Computed properties of BaMn2F6 (P-31m)

This crystal was modelled from SrMn2F6 (P-31m) by replacing Sr by Ba.

How was it computed?
VASP relaxed the cell in PBEsol, with PBE PAW potentials (F, Mn_pv, Ba_sv_GW), a 520 eV cutoff, Gaussian smearing of 0.02 eV. That geometry also served for the hybrid HSE06 (VASP). A copy was also relaxed with the machine-learned potential PET-OMat-S.

Computing times, on virtual CPUs of a shared Intel Xeon server
Method | k-points | One run
PBEsol (VASP) | 6×6×5 | not given
mBJ (VASP) | 6×6×5 | not given
HSE06 (VASP) | 3×3×3 | not given
PET-OMat-S | n/a | under 1 s on 1 CPU
PBEsol+DMFT (w2dynamics) | 8×8×8 | 6.7 min on 8 CPUs
One run is the wall time to compute the 9-atom cell from scratch, at fixed geometry with those k-points, plus any analysis of its bands, orbitals and charges, which differs between methods. DMFT's k-points and times are for primitive cells, which can have fewer atoms, and one run covers its bands and all the iterations of its loop.

The formation energy's elemental references include antiferromagnetic fcc Mn. Bulk BaMn2F6 was computed with parallel spins. At its relaxed geometry under PBEsol, one antiparallel start ends within 15 meV per magnetic atom, so the true order is left open.

Where are the atoms?
Trigonal, P-31m (No. 162), with a = 5.567 Å, c = 5.480 Å
F 6k (0, 0.3692, 0.289)
Mn 2d (1/3, 2/3, 1/2)
Ba 1a (0, 0, 0)

What does the calculation predict?
Property | PBEsol | HSE06 | PET-OMat-S
Band gap (eV) | 1.94 | 4.63 | n/a
Formation energy (eV/atom) | −2.810 | n/a | n/a
Spin moment per atom (μB) | 1.11 | 1.11 | n/a
Volume per atom (Å³) | 16.34 | n/a | 17.43

In PBEsol the valence edge is mainly Mn d; the conduction edge is mainly Mn s and F s. In GPAW, PBEsol gives a band gap of 1.74 eV. Dynamical mean-field theory (PBEsol+DMFT in w2dynamics; U = 6.8 eV and J = 0.76 eV on Mn d; a static U of 12 eV on F p) describes the paramagnet at 600 K. Such results depend on U and J, and a gap is typically 0.6 eV off. The paramagnet is an insulator, whose gap is set by a wide band with few states. It has a gap of about 6.5 eV and unscreened d moments of up to 4.9 μB.

What is known of its stability?
At 0 K, PBEsol finds no imaginary vibration at the zone centre, though PET-OMat-S finds a vibration that is very soft or unstable.